Crystal record: Na4Ni5Pd (Cm)

This crystal was built from Sr2Pd3 (Immm) by replacing Sr by Na, then replacing 83.3% of the Pd by Ni in an ordered pattern.

The DFT code relaxed the cell in PBEsol, with the DFT code's soft PAW datasets, plane waves to 420 eV, Gaussian smearing of 0.1 eV. A copy was also relaxed with the hybrid HISS and the machine-learned potential PET-OMat-S.

Computing times, on virtual CPUs of a shared AMD EPYC server
Method | k-points | One run
PBEsol | 6×6×5 | 2.5 min on 1 CPU
r2SCAN | 6×6×5 | 3.4 min on 2 CPUs
HISS | 6×6×5 | 4.4 min on 16 CPUs
PET-OMat-S | n/a | under 1 s on 1 CPU
One run is the wall time to compute the 10-atom cell from scratch, at fixed geometry with those k-points, plus any analysis of its bands, orbitals and charges, which differs between methods.

HISS tends to make a metal's bands too wide and its moments too large, so a GGA is often nearer to measurement. HISS is a doubly range-separated hybrid on PBE, with exact exchange only at middle range. The density of states is a broadened average over interpolated bands, and can be 20% or more from the value at the Fermi level itself. Bulk Na4Ni5Pd was computed with parallel spins. At its relaxed geometry under PBEsol, the lower of two antiparallel starts ends within 15 meV per magnetic atom, so the true order is left open.

The crystal is monoclinic (Cm). Its primitive cell in POSCAR format:
Na4Ni5Pd
1.0
-2.0012 2.3555 4.5855
2.0012 -2.3555 4.5855
4.0037 4.7121 0
Na Ni Pd
4 5 1
Direct
0.2922 0.2962 0.9997
0.7947 0.7942 0.4985
0.7038 0.7078 0.9997
0.2058 0.2053 0.4985
0.7482 0.2518 0.2425
0.2426 0.7574 0.7484
0.1285 0.8715 0.1285
0.3687 0.6313 0.3686
0.8827 0.1173 0.8828
0.6329 0.3671 0.6329

Property | PBEsol | HISS | PET-OMat-S
Formation energy (eV/atom) | 0.390 | n/a | 0.291
Spin moment per atom (μB) | 0.19 | 0.51 | n/a
Volume per atom (Å³) | 17.30 | n/a | 17.88
Bulk modulus (GPa) | 58 | n/a | 51
Density of states within 0.4 eV of E_F (states/eV per atom) | 1.10 | 0.26 | n/a
Shear modulus (GPa) | 25 | n/a | 23

It has no band gap in PBEsol, and the states at the Fermi level are mainly Ni d. It has none in HISS either.

At 0 K, PBEsol finds no imaginary vibration at the zone centre. In PBEsol it is unstable against its elements.